NaH4PO5 (P21/m)

This crystal was derived from NaH4AsO5 (P21/m) by replacing As by P.

Method
VASP relaxed the cell in PBEsol, with PBE PAW potentials (H, O, Na_pv, P), a 520 eV cutoff, Gaussian smearing of 0.02 eV. That geometry also served for the hybrid HSE06 (VASP). A copy was also relaxed with the machine-learned potential SevenNet-0+D3(BJ).

Computing times, on virtual CPUs of a shared server
Method | k-points | One run
PBEsol (VASP) | 4×3×4 | 2.6 min on 1 CPU
SCAN (VASP) | 4×3×4 | 4.3 min on 2 CPUs
HSE06 (VASP) | 2×2×2 | 4.5 min on 2 CPUs
SevenNet-0+D3(BJ) | n/a | 1.4 s on 1 CPU
One run is the wall time to compute the 22-atom cell from scratch, at fixed geometry with those k-points, plus any analysis of its bands, orbitals and charges, which differs between methods.

The formation energy's elemental references include orthorhombic P.

Properties
Band gap (eV): PBEsol gives 5.41, HSE06 gives 7.33
Formation energy (eV/atom): PBEsol gives −1.686, SevenNet-0+D3(BJ) gives −1.691
Volume per atom (Å³): PBEsol gives 9.55, SevenNet-0+D3(BJ) gives 9.55
Bulk modulus (GPa): SevenNet-0+D3(BJ) gives 38
Harmonic-mean electron mass (m_e): PBEsol gives 0.515

In PBEsol the gap is nearly direct; the valence edge is mainly O p; the conduction edge is mainly O s.

Stability
At 0 K, SevenNet-0+D3(BJ) finds no imaginary vibration in a supercell of 44 atoms.

Structure
data_NaH4PO5
_symmetry_space_group_name_H-M 'P21/m'
_symmetry_Int_Tables_number 11
_cell_length_a 5.368
_cell_length_b 6.899
_cell_length_c 5.682
_cell_angle_alpha 90
_cell_angle_beta 93.48
_cell_angle_gamma 90
loop_
_atom_site_label
_atom_site_fract_x
_atom_site_fract_y
_atom_site_fract_z
H1 0.2743 0.5614 0.4275
H2 0.6649 0.25 0.2106
H3 0.4575 0.75 0.0501
O1 0.2076 0.0749 0.3734
O2 0.2482 0.25 0.7772
O3 0.6069 0.25 0.5043
O4 0.7065 0.25 0.042
Na1 0 0 0
P1 0.3173 0.25 0.5238